Relaxed structures: Ag7In5

A uniaxial stress strained Ag7In5 along [100]. Positive strain is tensile. Indices refer to the conventional cell of the ordered crystal (Imm2). On the hexagonal axes of the simpler crystal in which Ag and In aren't told apart, [100] is of the type <11-20>. The atoms and the rest of the lattice relaxed, so that the only stress is the imposed one.

Ag7In5 (Imm2), +0.8% uniaxial strain along [100], relaxed in PBEsol (VASP):
{"group": "Imm2", "cell": {"a": 3.169, "b": 27.75, "c": 5.22}, "sites": [["Ag", "2a", 0, 0, 0.6751], ["Ag", "4d", 0, 0.085, 0.3338], ["Ag", "4d", 0, 0.1677, 0.6652], ["Ag", "4d", 0, 0.3345, 0.6684], ["In", "2b", 0, 0.5, 0.694], ["In", "4d", 0, 0.2497, 0.3288], ["In", "4d", 0, 0.4147, 0.3193]]}

Ag7In5 (Imm2), +1.6% uniaxial strain along [100], relaxed in PBEsol (VASP):
{"group": "Imm2", "cell": {"a": 3.194, "b": 27.695, "c": 5.205}, "sites": [["Ag", "2a", 0, 0, 0.325], ["Ag", "4d", 0, 0.085, 0.6665], ["Ag", "4d", 0, 0.1677, 0.3337], ["Ag", "4d", 0, 0.3346, 0.3308], ["In", "2b", 0, 0.5, 0.3059], ["In", "4d", 0, 0.2496, 0.6716], ["In", "4d", 0, 0.4147, 0.6819]]}

Ag7In5 (Imm2), +2.4% uniaxial strain along [100], relaxed in PBEsol (VASP):
{"group": "Imm2", "cell": {"a": 3.219, "b": 27.631, "c": 5.192}, "sites": [["Ag", "2b", 0, 0.5, 0.3249], ["Ag", "4d", 0, 0.1654, 0.3301], ["Ag", "4d", 0, 0.3323, 0.3327], ["Ag", "4d", 0, 0.415, 0.6668], ["In", "2a", 0, 0, 0.3056], ["In", "4d", 0, 0.0853, 0.6831], ["In", "4d", 0, 0.2504, 0.6721]]}

Ag7In5 (Imm2), +2.4% uniaxial strain along [100], other dimensions held, relaxed in PBEsol (VASP):
{"group": "Imm2", "cell": {"a": 3.219, "b": 27.811, "c": 5.232}, "sites": [["Ag", "2a", 0, 0, 0.3254], ["Ag", "4d", 0, 0.0851, 0.6657], ["Ag", "4d", 0, 0.1677, 0.3343], ["Ag", "4d", 0, 0.3347, 0.3309], ["In", "2b", 0, 0.5, 0.3049], ["In", "4d", 0, 0.2496, 0.6717], ["In", "4d", 0, 0.4147, 0.6823]]}
